Relaxed structures: Na2PbSnCl6

In Na2PbSnCl6, every Na atom was replaced by Li or K. Each began in the structure of Na2PbSnCl6, and the atoms and the lattice relaxed within its symmetry.

Na2PbSnCl6 (R3), relaxed in r2SCAN (our DFT code):
{"group": "R3", "cell": {"a": 7.293, "c": 18.673}, "sites": [["Cl", "9b", 0.0245, 0.2957, 0.103], ["Cl", "9b", 0.0286, 0.7253, 0.6004], ["Na", "3a", 0, 0, 0.4993], ["Na", "3a", 0, 0, 0.9965], ["Pb", "3a", 0, 0, 0.6979], ["Sn", "3a", 0, 0, 0.1957]]}

Na2PbSnCl6 (R3), relaxed in PBEsol (our DFT code):
{"group": "R3", "cell": {"a": 7.204, "c": 18.708}, "sites": [["Cl", "9b", 0.0135, 0.7124, 0.6002], ["Cl", "9b", 0.014, 0.2958, 0.1022], ["Na", "3a", 0, 0, 0.4988], ["Na", "3a", 0, 0, 0.9965], ["Pb", "3a", 0, 0, 0.6992], ["Sn", "3a", 0, 0, 0.1975]]}

Na2PbSnCl6 (R3), relaxed in LDA (GPAW):
{"group": "R3", "cell": {"a": 7.077, "c": 18.001}, "sites": [["Cl", "9b", 0.0218, 0.2991, 0.1012], ["Cl", "9b", 0.022, 0.7174, 0.599], ["Na", "3a", 0, 0, 0.4981], ["Na", "3a", 0, 0, 0.9967], ["Pb", "3a", 0, 0, 0.7026], ["Sn", "3a", 0, 0, 0.2013]]}

Na2PbSnCl6 (R3), relaxed in r2SCAN+rVV10+SOC (our DFT code):
{"group": "R3", "cell": {"a": 7.248, "c": 18.257}, "sites": [["Cl", "9b", 0.0592, 0.697, 0.0671], ["Cl", "9b", 0.0629, 0.3697, 0.5643], ["Na", "3a", 0, 0, 0.0036], ["Na", "3a", 0, 0, 0.502], ["Pb", "3a", 0, 0, 0.2997], ["Sn", "3a", 0, 0, 0.8013]]}

Li2PbSnCl6 (R3), relaxed in PBEsol (our DFT code):
{"group": "R3", "cell": {"a": 6.848, "c": 17.622}, "sites": [["Cl", "9b", 0.0091, 0.6008, 0.2633], ["Cl", "9b", 0.013, 0.413, 0.7652], ["Li", "3a", 0, 0, 0.5053], ["Li", "3a", 0, 0, 0.9998], ["Pb", "3a", 0, 0, 0.7064], ["Sn", "3a", 0, 0, 0.2025]]}

Li2PbSnCl6 (R3), relaxed in LDA (GPAW):
{"group": "R3", "cell": {"a": 6.727, "c": 16.991}, "sites": [["Cl", "9b", 0.0075, 0.5954, 0.2619], ["Cl", "9b", 0.0115, 0.4173, 0.7637], ["Li", "3a", 0, 0, 0.0008], ["Li", "3a", 0, 0, 0.5046], ["Pb", "3a", 0, 0, 0.7104], ["Sn", "3a", 0, 0, 0.2068]]}

K2PbSnCl6 (R3), relaxed in PBEsol (our DFT code):
{"group": "R3", "cell": {"a": 7.618, "c": 19.011}, "sites": [["Cl", "9b", 0.0251, 0.6213, 0.0614], ["Cl", "9b", 0.0313, 0.409, 0.5594], ["K", "3a", 0, 0, 0.0174], ["K", "3a", 0, 0, 0.5163], ["Pb", "3a", 0, 0, 0.3017], ["Sn", "3a", 0, 0, 0.8027]]}

K2PbSnCl6 (R3), relaxed in LDA (GPAW):
{"group": "R3", "cell": {"a": 7.523, "c": 18.119}, "sites": [["Cl", "9b", 0.0321, 0.6322, 0.0622], ["Cl", "9b", 0.0346, 0.2958, 0.8931], ["K", "3a", 0, 0, 0.0189], ["K", "3a", 0, 0, 0.5186], ["Pb", "3a", 0, 0, 0.2983], ["Sn", "3a", 0, 0, 0.799]]}

K2PbSnCl6 (R3), relaxed in r2SCAN+rVV10+SOC (our DFT code):
{"group": "R3", "cell": {"a": 7.851, "c": 17.631}, "sites": [["Cl", "9b", 0.0252, 0.7386, 0.3937], ["Cl", "9b", 0.0313, 0.2836, 0.8899], ["K", "3a", 0, 0, 0.027], ["K", "3a", 0, 0, 0.5279], ["Pb", "3a", 0, 0, 0.2974], ["Sn", "3a", 0, 0, 0.7977]]}
